Relaxed structures: Ir2B3

Films of Ir2B3 with (10-10) faces were cut to different thicknesses. Each has the bulk's composition, and bare surfaces. The in-plane lattice was held at the bulk's, and all atoms relaxed.

Ir2B3 (P63/mmc), relaxed in r2SCAN+D3(BJ)-ATM:
{"group": "P6_3/mmc", "cell": {"a": 3.104, "c": 12.097}, "sites": [["B", "2c", "1/3", "2/3", 0.25], ["B", "4f", "1/3", "2/3", 0.0391], ["Ir", "4f", "1/3", "2/3", 0.639]]}

The (10-10) surface of Ir2B3 (P63/mmc), 5.4 Å film, relaxed in r2SCAN:
20
Lattice="3.1125 0 0 0 12.1012 0 0 0 16.5731" pbc="T T F"
Ir 1.556 1.624 6.535
Ir 1.556 4.426 6.535
B 1.556 6.531 6.697
B 1.556 11.621 6.697
B 1.556 9.076 6.921
B 0 3.025 7.091
B 0 0.386 7.201
B 0 5.665 7.201
Ir 0 7.744 7.54
Ir 0 10.408 7.54
Ir 0 1.693 9.033
Ir 0 4.358 9.033
B 0 6.436 9.372
B 0 11.715 9.372
B 0 9.076 9.482
B 1.556 3.025 9.652
B 1.556 0.481 9.876
B 1.556 5.57 9.876
Ir 1.556 7.675 10.038
Ir 1.556 10.477 10.038

The (10-10) surface of Ir2B3 (P63/mmc), 5.4 Å film, relaxed in PBEsol:
20
Lattice="3.0944 0 0 0 12.1005 0 0 0 16.5731" pbc="T T F"
Ir 1.547 1.629 6.554
Ir 1.547 4.421 6.554
B 1.547 6.528 6.695
B 1.547 11.623 6.695
B 1.547 9.075 6.906
B 0 3.025 7.117
B 0 0.388 7.237
B 0 5.662 7.237
Ir 0 7.746 7.533
Ir 0 10.404 7.533
Ir 0 1.696 9.04
Ir 0 4.354 9.04
B 0 6.439 9.336
B 0 11.712 9.336
B 0 9.075 9.456
B 1.547 3.025 9.667
B 1.547 0.478 9.878
B 1.547 5.573 9.878
Ir 1.547 7.679 10.019
Ir 1.547 10.472 10.019

The (10-10) surface of Ir2B3 (P63/mmc), 5.4 Å film, relaxed in r2SCAN+D3(BJ)-ATM:
20
Lattice="3.1042 0 0 0 12.1015 0 0 0 16.5731" pbc="T T F"
Ir 1.552 1.625 6.54
Ir 1.552 4.426 6.54
B 1.552 6.53 6.696
B 1.552 11.622 6.696
B 1.552 9.076 6.914
B 0 3.025 7.097
B 0 0.386 7.21
B 0 5.665 7.21
Ir 0 7.745 7.537
Ir 0 10.408 7.537
Ir 0 1.694 9.037
Ir 0 4.357 9.037
B 0 6.436 9.363
B 0 11.716 9.363
B 0 9.076 9.476
B 1.552 3.025 9.659
B 1.552 0.479 9.877
B 1.552 5.572 9.877
Ir 1.552 7.676 10.034
Ir 1.552 10.476 10.034

The (10-10) surface of Ir2B3 (P63/mmc), 8.0 Å film, relaxed in r2SCAN:
30
Lattice="3.1125 0 0 0 12.1012 0 0 0 19.2529" pbc="T T F"
Ir 1.556 1.64 6.605
Ir 1.556 4.41 6.605
B 1.556 6.485 6.655
B 1.556 11.667 6.655
B 1.556 9.076 6.795
B 0 0.417 7.296
B 0 3.025 7.254
B 0 5.634 7.296
Ir 0 7.753 7.43
Ir 0 10.399 7.43
Ir 0 1.678 9.14
Ir 0 4.372 9.14
B 0 6.513 9.218
B 0 11.639 9.218
B 0 9.076 9.287
B 1.556 0.463 10.035
B 1.556 3.025 9.966
B 1.556 5.588 10.035
Ir 1.556 7.729 10.113
Ir 1.556 10.423 10.113
Ir 1.556 1.702 11.823
Ir 1.556 4.348 11.823
B 1.556 6.467 11.957
B 1.556 9.076 11.999
B 1.556 11.685 11.957
B 0 3.025 12.458
B 0 0.434 12.598
B 0 5.617 12.598
Ir 0 7.691 12.648
Ir 0 10.461 12.648

The (10-10) surface of Ir2B3 (P63/mmc), 8.0 Å film, relaxed in PBEsol:
30
Lattice="3.0944 0 0 0 12.1005 0 0 0 19.2529" pbc="T T F"
Ir 1.547 1.643 6.629
Ir 1.547 4.407 6.629
B 1.547 6.487 6.668
B 1.547 11.663 6.668
B 1.547 9.075 6.797
B 0 0.412 7.322
B 0 3.025 7.28
B 0 5.638 7.322
Ir 0 7.755 7.446
Ir 0 10.395 7.446
Ir 0 1.682 9.146
Ir 0 4.369 9.146
B 0 6.509 9.217
B 0 11.642 9.217
B 0 9.075 9.281
B 1.547 0.458 10.036
B 1.547 3.025 9.972
B 1.547 5.592 10.036
Ir 1.547 7.732 10.107
Ir 1.547 10.419 10.107
Ir 1.547 1.705 11.807
Ir 1.547 4.345 11.807
B 1.547 6.462 11.931
B 1.547 11.689 11.931
B 1.547 9.075 11.973
B 0 3.025 12.456
B 0 0.437 12.585
B 0 5.613 12.585
Ir 0 7.694 12.624
Ir 0 10.457 12.624

The (10-10) surface of Ir2B3 (P63/mmc), 8.0 Å film, relaxed in r2SCAN+D3(BJ)-ATM:
30
Lattice="3.1042 0 0 0 12.1015 0 0 0 19.2529" pbc="T T F"
Ir 1.552 1.64 6.613
Ir 1.552 4.411 6.613
B 1.552 6.485 6.659
B 1.552 11.667 6.659
B 1.552 9.076 6.794
B 0 0.415 7.305
B 0 3.025 7.262
B 0 5.636 7.305
Ir 0 7.754 7.435
Ir 0 10.398 7.435
Ir 0 1.679 9.143
Ir 0 4.371 9.143
B 0 6.511 9.218
B 0 11.641 9.218
B 0 9.076 9.286
B 1.552 0.46 10.035
B 1.552 3.025 9.967
B 1.552 5.591 10.035
Ir 1.552 7.73 10.11
Ir 1.552 10.422 10.11
Ir 1.552 1.703 11.818
Ir 1.552 4.348 11.818
B 1.552 6.465 11.948
B 1.552 11.687 11.948
B 1.552 9.076 11.991
B 0 3.025 12.458
B 0 0.434 12.594
B 0 5.617 12.594
Ir 0 7.691 12.64
Ir 0 10.461 12.64

The (10-10) surface of Ir2B3 (P63/mmc), 10.7 Å film, relaxed in r2SCAN:
40
Lattice="3.1125 0 0 0 12.1012 0 0 0 21.9328" pbc="T T F"
Ir 1.556 1.644 6.61
Ir 1.556 4.407 6.61
B 1.556 6.473 6.648
B 1.556 11.678 6.648
B 1.556 9.076 6.769
B 0 0.423 7.293
B 0 3.025 7.264
B 0 5.628 7.293
Ir 0 7.754 7.417
Ir 0 10.398 7.417
Ir 0 1.675 9.139
Ir 0 4.375 9.139
B 0 6.505 9.201
B 0 11.647 9.201
B 0 9.076 9.258
B 1.556 0.486 10.046
B 1.556 3.025 10.026
B 1.556 5.565 10.046
Ir 1.556 7.73 10.089
Ir 1.556 10.422 10.089
Ir 1.556 1.68 11.844
Ir 1.556 4.371 11.844
B 1.556 6.537 11.887
B 1.556 9.076 11.907
B 1.556 11.615 11.887
B 0 0.455 12.732
B 0 3.025 12.674
B 0 5.596 12.732
Ir 0 7.726 12.794
Ir 0 10.426 12.794
Ir 0 1.704 14.516
Ir 0 4.347 14.516
B 0 6.473 14.64
B 0 11.678 14.64
B 0 9.076 14.669
B 1.556 3.025 15.163
B 1.556 0.423 15.285
B 1.556 5.628 15.285
Ir 1.556 7.695 15.323
Ir 1.556 10.457 15.323

The (10-10) surface of Ir2B3 (P63/mmc), 10.7 Å film, relaxed in PBEsol:
40
Lattice="3.0944 0 0 0 12.1005 0 0 0 21.9328" pbc="T T F"
Ir 1.547 1.648 6.644
Ir 1.547 4.402 6.644
B 1.547 6.476 6.67
B 1.547 11.674 6.67
B 1.547 9.075 6.779
B 0 0.417 7.328
B 0 3.025 7.301
B 0 5.633 7.328
Ir 0 7.756 7.44
Ir 0 10.394 7.44
Ir 0 1.677 9.156
Ir 0 4.373 9.156
B 0 6.506 9.211
B 0 11.645 9.211
B 0 9.075 9.265
B 1.547 3.025 10.034
B 1.547 0.475 10.054
B 1.547 5.576 10.054
Ir 1.547 7.735 10.099
Ir 1.547 10.416 10.099
Ir 1.547 1.685 11.834
Ir 1.547 4.365 11.834
B 1.547 6.525 11.879
B 1.547 9.075 11.899
B 1.547 11.626 11.879
B 0 0.456 12.721
B 0 3.025 12.668
B 0 5.595 12.721
Ir 0 7.727 12.776
Ir 0 10.423 12.776
Ir 0 1.706 14.493
Ir 0 4.344 14.493
B 0 6.468 14.604
B 0 9.075 14.631
B 0 11.683 14.604
B 1.547 3.025 15.154
B 1.547 0.426 15.263
B 1.547 5.624 15.263
Ir 1.547 7.699 15.288
Ir 1.547 10.452 15.288

The (10-10) surface of Ir2B3 (P63/mmc), 10.7 Å film, relaxed in r2SCAN+D3(BJ)-ATM:
40
Lattice="3.1042 0 0 0 12.1015 0 0 0 21.9328" pbc="T T F"
Ir 1.552 1.645 6.622
Ir 1.552 4.406 6.622
B 1.552 6.474 6.656
B 1.552 11.678 6.656
B 1.552 9.076 6.772
B 0 0.421 7.307
B 0 3.025 7.277
B 0 5.63 7.307
Ir 0 7.755 7.426
Ir 0 10.397 7.426
Ir 0 1.676 9.147
Ir 0 4.375 9.147
B 0 6.505 9.206
B 0 11.647 9.206
B 0 9.076 9.262
B 1.552 0.481 10.049
B 1.552 3.025 10.03
B 1.552 5.57 10.049
Ir 1.552 7.732 10.093
Ir 1.552 10.42 10.093
Ir 1.552 1.681 11.84
Ir 1.552 4.369 11.84
B 1.552 6.532 11.883
B 1.552 9.076 11.903
B 1.552 11.62 11.883
B 0 0.454 12.727
B 0 3.025 12.671
B 0 5.597 12.727
Ir 0 7.726 12.786
Ir 0 10.426 12.786
Ir 0 1.704 14.507
Ir 0 4.347 14.507
B 0 6.471 14.626
B 0 11.681 14.626
B 0 9.076 14.656
B 1.552 3.025 15.161
B 1.552 0.423 15.277
B 1.552 5.628 15.277
Ir 1.552 7.695 15.31
Ir 1.552 10.457 15.31
